Crystal record: HfZrTaNbSe8 (P2/m)

This crystal was built from HfZrTa2Se8 (P2/m; itself made from HfSe2 by substitution) by making a 1 + 1 superlattice of Ta and Nb (001) planes (on the ordered crystal's own axes).

Method
Structure relaxed by r2SCAN+D3(BJ) in the program VASP. Relaxed separately: rev-vdW-DF2 (VASP).

Computing times, on virtual CPUs of a shared Intel Xeon server
Method | k-points | One run
r2SCAN+D3(BJ) (VASP) | 9×5×3 | not given
r2SCAN+D3(BJ) (GPAW) | 9×5×3 | 6.8 min on 8 CPUs
rev-vdW-DF2 (VASP) | 9×5×3 | not given
r2SCAN (GPAW) | 9×5×3 | 8.1 min on 8 CPUs
One run is the wall time to compute the 12-atom cell from scratch, at fixed geometry with those k-points, plus any analysis of its bands, orbitals and charges, which differs between methods.

The density of states is a broadened average over interpolated bands, and can be 20% or more from the value at the Fermi level itself.

Properties
Property | Method and value
Formation energy (eV/atom) | r2SCAN+D3(BJ) gives −1.217, rev-vdW-DF2 gives −1.062
Volume per atom (Å³) | r2SCAN+D3(BJ) gives 23.44, rev-vdW-DF2 gives 23.12
Density of states within 0.4 eV of E_F (states/eV per atom) | r2SCAN+D3(BJ) gives 0.41, rev-vdW-DF2 gives 0.43

It has no band gap in r2SCAN+D3(BJ).

Structure
The crystal is monoclinic (P2/m). Its primitive cell in POSCAR format:
HfZrTaNbSe8
1.0
3.6064 0 0
0 6.2845 -0.0012
0 -0.0353 12.41
Se Zr Hf Nb Ta
8 1 1 1 1
Direct
0.5 0.8374 0.6289
0.5 0.1765 0.8694
0.5 0.8235 0.1306
0.5 0.1626 0.3711
0 0.3288 0.6291
0 0.6577 0.8709
0 0.3423 0.1291
0 0.6712 0.3709
0 0 0
0.5 0.5 0.5
0 0 0.5
0.5 0.5 0